Relaxed structures: Sn

In pure Sn, a fraction x of the Sn atoms was replaced by Si. Every composition used one cell of 8 atoms, and the atoms and the lattice relaxed.

Sn5Si3 (P-43m), relaxed in PBEsol (VASP):
{"group": "P-43m", "cell": {"a": 6.129}, "sites": [["Si", "3c", 0, 0.5, 0.5], ["Sn", "1a", 0, 0, 0], ["Sn", "4e", 0.26, 0.26, 0.26]]}

SnSi (F-43m), relaxed in PBEsol (VASP):
{"group": "F-43m", "cell": {"a": 5.998}, "sites": [["Si", "4b", 0, 0, 0.5], ["Sn", "4c", 0.25, 0.25, 0.25]]}

SnSi7 (P-43m), relaxed in PBEsol (VASP):
{"group": "P-43m", "cell": {"a": 5.569}, "sites": [["Si", "3d", 0, 0, 0.5], ["Si", "4e", 0.2381, 0.2381, 0.7619], ["Sn", "1b", 0.5, 0.5, 0.5]]}
